Relaxed structures: CaMg2PBi

In CaMg2PBi, one Mg atom in 18 (4-fold site) was replaced by Be or Ag. All runs used one cell of 45 atoms, in which the atoms and the lattice relaxed.

CaMg2PBi (P3m1), relaxed in r2SCAN:
{"group": "P3m1", "cell": {"a": 4.49, "c": 7.34}, "sites": [["Bi", "1c", "2/3", "1/3", 0.2625], ["Ca", "1a", 0, 0, 0.0023], ["Mg", "1b", "1/3", "2/3", 0.4125], ["Mg", "1c", "2/3", "1/3", 0.6708], ["P", "1b", "1/3", "2/3", 0.7675]]}

Be substituting for Mg (4-fold site) in CaMg2PBi (P3m1), 1 in 18, relaxed in r2SCAN:
{"group": "R3m", "cell": {"a": 13.398, "c": 21.965}, "sites": [["Be", "3a", 0, 0, 0.9651], ["Bi", "9b", 0.102, 0.2039, 0.0196], ["Bi", "9b", 0.1105, 0.5553, 0.0242], ["Bi", "9b", 0.1108, 0.2216, 0.6909], ["Ca", "9b", 0.2194, 0.4387, 0.1091], ["Ca", "9b", 0.2218, 0.4436, 0.7782], ["Ca", "9b", 0.222, 0.444, 0.4445], ["Mg", "3a", 0, 0, 0.3078], ["Mg", "3a", 0, 0, 0.6398], ["Mg", "9b", 0.1102, 0.2204, 0.8879], ["Mg", "9b", 0.1103, 0.2207, 0.5539], ["Mg", "9b", 0.1108, 0.5554, 0.8886], ["Mg", "18c", 0.0008, 0.3309, 0.9743], ["P", "3a", 0, 0, 0.1894], ["P", "3a", 0, 0, 0.5211], ["P", "3a", 0, 0, 0.8616], ["P", "18c", 0, 0.3336, 0.8553]]}

Be substituting for Mg (4-fold site) in CaMg2PBi (P3m1), 1 in 18, relaxed in PBEsol:
{"group": "R3m", "cell": {"a": 13.339, "c": 21.701}, "sites": [["Be", "3a", 0, 0, 0.2975], ["Bi", "9b", 0.1006, 0.2012, 0.3539], ["Bi", "9b", 0.1104, 0.5552, 0.3593], ["Bi", "9b", 0.1108, 0.2215, 0.0255], ["Ca", "9b", 0.2186, 0.4372, 0.4426], ["Ca", "9b", 0.2215, 0.4429, 0.1125], ["Ca", "9b", 0.2221, 0.111, 0.1117], ["Mg", "3a", 0, 0, 0.6415], ["Mg", "3a", 0, 0, 0.9726], ["Mg", "9b", 0.1103, 0.2205, 0.2205], ["Mg", "9b", 0.1103, 0.2205, 0.8864], ["Mg", "9b", 0.1109, 0.5555, 0.2218], ["Mg", "18c", 0.0012, 0.3306, 0.3079], ["P", "3a", 0, 0, 0.1937], ["P", "3a", 0, 0, 0.5216], ["P", "3a", 0, 0, 0.8524], ["P", "18c", 0.0001, 0.3331, 0.5207]]}

Ag substituting for Mg (4-fold site) in CaMg2PBi (P3m1), 1 in 18, relaxed in r2SCAN:
{"group": "R3m", "cell": {"a": 13.379, "c": 22.231}, "sites": [["Ag", "3a", 0, 0, 0.9622], ["Bi", "9b", 0.1088, 0.2176, 0.0248], ["Bi", "9b", 0.1102, 0.5551, 0.3562], ["Bi", "9b", 0.111, 0.5555, 0.0237], ["Ca", "9b", 0.2213, 0.1107, 0.7771], ["Ca", "9b", 0.2216, 0.4431, 0.779], ["Ca", "9b", 0.2219, 0.4438, 0.1118], ["Mg", "3a", 0, 0, 0.3065], ["Mg", "3a", 0, 0, 0.6394], ["Mg", "9b", 0.1069, 0.2137, 0.8893], ["Mg", "9b", 0.11, 0.555, 0.2212], ["Mg", "9b", 0.1106, 0.5553, 0.888], ["Mg", "18c", 0.0013, 0.3362, 0.6398], ["P", "3a", 0, 0, 0.1895], ["P", "3a", 0, 0, 0.522], ["P", "3a", 0, 0, 0.8464], ["P", "18c", 0.0003, 0.3323, 0.8559]]}

Ag substituting for Mg (4-fold site) in CaMg2PBi (P3m1), 1 in 18, relaxed in PBEsol:
{"group": "R3m", "cell": {"a": 13.313, "c": 21.968}, "sites": [["Ag", "3a", 0, 0, 0.2938], ["Bi", "9b", 0.1072, 0.2144, 0.3593], ["Bi", "9b", 0.1102, 0.5551, 0.6909], ["Bi", "9b", 0.111, 0.5555, 0.3585], ["Ca", "9b", 0.2212, 0.4425, 0.1134], ["Ca", "9b", 0.2214, 0.4428, 0.4453], ["Ca", "9b", 0.2217, 0.1108, 0.1109], ["Mg", "3a", 0, 0, 0.6398], ["Mg", "3a", 0, 0, 0.9726], ["Mg", "9b", 0.1067, 0.2133, 0.2221], ["Mg", "9b", 0.1102, 0.5551, 0.5541], ["Mg", "9b", 0.1105, 0.5552, 0.221], ["Mg", "18c", 0.0016, 0.3371, 0.9733], ["P", "3a", 0, 0, 0.1778], ["P", "3a", 0, 0, 0.5215], ["P", "3a", 0, 0, 0.8537], ["P", "18c", 0.0003, 0.3322, 0.188]]}
